Trigonal NiBi2TiTe6 from first principles

This crystal was built from NiBi2TiS6 (R3; itself made from BiFeO3 by substitution) by replacing S by Te.

Method
Structure relaxed by PBEsol in a DFT program. Also run on that structure: r2SCAN. Relaxed separately: the machine-learned potential PET-OMat-S.

Computing times, on virtual CPUs of a shared Intel Xeon (Granite Rapids) server
Method | k-points | One run
PBEsol | 6×6×6 | 2.3 min on 8 CPUs
r2SCAN | 6×6×6 | 3.3 min on 4 CPUs
PET-OMat-S | n/a | under 1 s on 1 CPU
One run is the wall time to compute the 10-atom cell from scratch, at fixed geometry with those k-points, plus any analysis of its bands, orbitals and charges, which differs between methods.

Bulk NiBi2TiTe6 was computed with parallel spins. At its relaxed geometry under PBEsol, the lower of two antiparallel starts ends within 15 meV per magnetic atom, so the true order is left open.

Structure
The crystal is trigonal (R3). Its primitive cell in JSON:
{"lattice_angstrom": [[3.662, 2.1143, 6.2099], [-3.662, 2.1143, 6.2099], [0.0, -4.2285, 6.2099]], "species": ["Te", "Te", "Te", "Te", "Te", "Te", "Ti", "Ni", "Bi", "Bi"], "fractional": [[0.0489, 0.854, 0.4561], [0.854, 0.4561, 0.0489], [0.4561, 0.0489, 0.854], [0.5598, 0.9394, 0.3659], [0.9394, 0.3659, 0.5598], [0.3659, 0.5598, 0.9394], [0.2124, 0.2124, 0.2124], [0.71, 0.71, 0.71], [0.5001, 0.5001, 0.5001], [0.0074, 0.0074, 0.0074]]}

Properties
Property | Method and value
Formation energy (eV/atom) | PBEsol gives −0.179, PET-OMat-S gives −0.197
Spin moment per atom (μB) | PBEsol gives 0.13, r2SCAN gives 0.19
Volume per atom (Å³) | PBEsol gives 28.85, PET-OMat-S gives 30.59
Bulk modulus (GPa) | PET-OMat-S gives 43

It has no band gap in PBEsol, and the states at the Fermi level are mainly Te p, Ni d and Ti d.

Stability
At 0 K, PET-OMat-S finds no imaginary vibration in a supercell of 80 atoms.